Crystal record: TaTiN2 (Imm2)

TaTiN2 was built from TaVN2 (Imm2; itself made from TaN by substitution) by replacing V by Ti.

We optimised the atoms and lattice with plane-wave PBE in ABINIT, keeping the symmetry. For comparison we relaxed it with the machine-learned potential PET-OMat-S.

Computing times, on virtual CPUs of a shared server
Method | k-points | One run
PBE (ABINIT) | 14×14×14 | 5.1 min on 16 CPUs
r2SCAN (VASP) | 14×14×14 | not given
PET-OMat-S | n/a | under 1 s on 1 CPU
One run is the wall time to compute the 4-atom cell from scratch, at fixed geometry with those k-points, plus any analysis of its bands, orbitals and charges, which differs between methods.

The density of states is a broadened average over interpolated bands, and can be 20% or more from the value at the Fermi level itself. The Fermi velocity is from interpolated bands, which at times puts it 10 to 20% too low.

Property | Method and value
Formation energy (eV/atom) | PBE gives −1.290, PET-OMat-S gives −1.388
Volume per atom (Å³) | PBE gives 10.37, PET-OMat-S gives 10.36
Bulk modulus (GPa) | PET-OMat-S gives 298
Density of states at E_F (states/eV per atom) | PBE gives 0.68
Highest phonon at Γ (cm⁻¹) | PET-OMat-S gives 595
Mean Fermi velocity (10⁵ m/s) | PBE gives 2.5

It has no band gap in PBE, and the states at the Fermi level are mainly Ti d and Ta d.

At 0 K, local-orbital PW91 in the program SIESTA finds no imaginary vibration at the zone centre.

data_TaTiN2
_symmetry_space_group_name_H-M 'Imm2'
_symmetry_Int_Tables_number 44
_cell_length_a 2.929
_cell_length_b 5.594
_cell_length_c 5.065
_cell_angle_alpha 90
_cell_angle_beta 90
_cell_angle_gamma 90
loop_
_atom_site_label
_atom_site_fract_x
_atom_site_fract_y
_atom_site_fract_z
N1 0 0.2516 0.3332
Ti1 0.5 0 0.4979
Ta1 0 0 0.0022